Computed properties of CoPt7Ni6 (C2/m)

The starting structure is that of NiPt (P4/mmm), with 1/7 of the Ni replaced by Co in one ordered arrangement.

LDA: plane-wave DFT (VASP), gave the structure
MACE-MPA-0: machine-learned potential, relaxed for itself

Computing times, on virtual CPUs of a shared server
Method | k-points | One run
LDA (VASP) | 10×10×3 | 4.8 min on 16 CPUs
MACE-MPA-0 | n/a | under 1 s on 1 CPU
One run is the wall time to compute the 14-atom cell from scratch, at fixed geometry with those k-points, plus any analysis of its bands, orbitals and charges, which differs between methods.

The density of states is a broadened average over interpolated bands, and can be 20% or more from the value at the Fermi level itself. The spins were started parallel, and another order may lie lower. The k-mesh alone can make changes of about 3% in the density of states, so its trend here is hardly resolved.

The crystal is monoclinic (C2/m). Its primitive cell in fractional coordinates:
a, b, c = 4.434, 4.434, 11.84 Å; α, β, γ = 99.55°, 99.55°, 50.23°
Co 0 0 0.5
Ni 0.7138 0.7138 0.0707
Ni 0.1418 0.1418 0.2144
Ni 0.569 0.569 0.3586
Ni 0.431 0.431 0.6414
Ni 0.8582 0.8582 0.7856
Ni 0.2862 0.2862 0.9293
Pt 0 0 0
Pt 0.4283 0.4283 0.1433
Pt 0.8552 0.8552 0.2857
Pt 0.2848 0.2848 0.4286
Pt 0.7152 0.7152 0.5714
Pt 0.1448 0.1448 0.7143
Pt 0.5717 0.5717 0.8567

Property | Method and value
Formation energy (eV/atom) | LDA gives −0.074, MACE-MPA-0 gives −0.094
Spin moment per atom (μB) | LDA gives 0.47
Volume per atom (Å³) | LDA gives 12.57, MACE-MPA-0 gives 13.43
Bulk modulus (GPa) | MACE-MPA-0 gives 225
Density of states within 0.4 eV of E_F (states/eV per atom) | LDA gives 1.51

It has no band gap in LDA, and the states at the Fermi level are mainly Ni d and Pt d. In Quantum ESPRESSO, LDA gives a spin moment per atom of 0.57 μB.

At 0 K, MACE-MPA-0 finds no imaginary vibration in a supercell of 56 atoms.